Relaxed structures: TiNbGe2Si2

Films of TiNbGe2Si2 with (100) faces were cut to different thicknesses. Each has the bulk's composition, and bare surfaces. Indices refer to the conventional cell of the ordered crystal (C2). The in-plane lattice was held at the bulk's, and all atoms relaxed.

The (100) surface of TiNbGe2Si2 (C2), 4.3 Å film, relaxed in PBEsol (GPAW):
12
Lattice="4.9817 0 0 0 8.4161 0 0 0 15.1299" pbc="T T F"
Ge 3.097 5.844 6.051
Si 0.849 4.495 6.339
Ge 1.326 7.962 6.308
Si 3.924 2.668 6.74
Ti 3.822 0.103 6.781
Nb 1.455 2.071 7.117
Nb 4.937 6.279 8.013
Ti 2.571 4.311 8.349
Si 2.468 6.877 8.39
Si 0.562 0.287 8.791
Ge 0.084 3.754 8.822
Ge 3.295 1.636 9.079

The (100) surface of TiNbGe2Si2 (C2), 6.4 Å film, relaxed in PBEsol (GPAW):
18
Lattice="4.9817 0 0 0 8.4161 0 0 0 17.2599" pbc="T T F"
Si 3.748 2.724 6.423
Ge 3.568 5.758 6.434
Ge 1.306 7.779 6.405
Ti 3.821 0.066 6.569
Nb 1.283 2.084 6.582
Si 1.066 4.726 6.56
Si 0.11 0.703 8.63
Ge 2.601 1.38 8.63
Ge 0.11 3.436 8.63
Ti 2.601 4.25 8.63
Nb 0.11 6.314 8.63
Si 2.601 7.076 8.63
Ti 1.382 0.066 10.691
Nb 3.919 2.084 10.678
Si 4.136 4.726 10.699
Si 1.454 2.724 10.837
Ge 1.634 5.758 10.826
Ge 3.896 7.779 10.855

The (100) surface of TiNbGe2Si2 (C2), 8.5 Å film, relaxed in PBEsol (GPAW):
24
Lattice="4.9817 0 0 0 8.4161 0 0 0 19.3898" pbc="T T F"
Ge 3.516 5.757 6.305
Ge 1.313 7.825 6.401
Si 3.798 2.698 6.509
Si 1.01 4.695 6.475
Ti 3.829 0.083 6.629
Nb 1.324 2.079 6.668
Ti 2.613 4.242 8.522
Nb 0.107 6.311 8.48
Si 2.59 7.069 8.529
Ge 0.108 3.456 8.645
Si 0.218 0.706 8.679
Ge 2.705 1.368 8.719
Si 3.794 4.914 10.711
Ge 1.307 5.576 10.67
Ge 3.904 7.664 10.745
Ti 1.399 0.034 10.868
Nb 3.905 2.103 10.91
Si 1.422 2.861 10.861
Nb 2.688 6.287 12.722
Ti 0.183 4.291 12.761
Si 3.002 0.487 12.915
Si 0.215 6.906 12.881
Ge 2.699 3.617 12.989
Ge 0.497 1.549 13.085
